Tetragonal Ni2CuZn3 from first principles

The starting structure is that of NiZn (P4/mmm), with 1/3 of the Ni replaced by Cu in one ordered arrangement.

Structure relaxed by PBEsol in the program VASP. Relaxed separately: the machine-learned potential MACE-MPA-0.

Computing times, on virtual CPUs of a shared server
Method | k-points | One run
PBEsol (VASP) | 14×14×4 | 2.7 min on 1 CPU
MACE-MPA-0 | n/a | under 1 s on 1 CPU
One run is the wall time to compute the 6-atom cell from scratch, at fixed geometry with those k-points, plus any analysis of its bands, orbitals and charges, which differs between methods.

The density of states is a broadened average over interpolated bands, and can be 20% or more from the value at the Fermi level itself. The properties listed below are for a state with no moment on Ni.

Tetragonal, P4/mmm (No. 123), with a = 2.676 Å, c = 9.895 Å
Ni 2g (0, 0, 0.337)
Cu 1a (0, 0, 0)
Zn 2h (1/2, 1/2, 0.175), 1d (1/2, 1/2, 1/2)

Formation energy (eV/atom): PBEsol gives −0.212, MACE-MPA-0 gives −0.194
Volume per atom (Å³): PBEsol gives 11.81, MACE-MPA-0 gives 12.39
Bulk modulus (GPa): PBEsol gives 157, MACE-MPA-0 gives 132
Density of states at E_F (states/eV per atom): PBEsol gives 0.35
Shear modulus (GPa): PBEsol gives 51, MACE-MPA-0 gives 48
Highest phonon at Γ (cm⁻¹): PBEsol gives 261, MACE-MPA-0 gives 225

It has no band gap in PBEsol.

At 0 K, PBEsol finds no imaginary vibration at the zone centre, though local-orbital PBEsol in the program SIESTA finds almost no stiffness against one strain.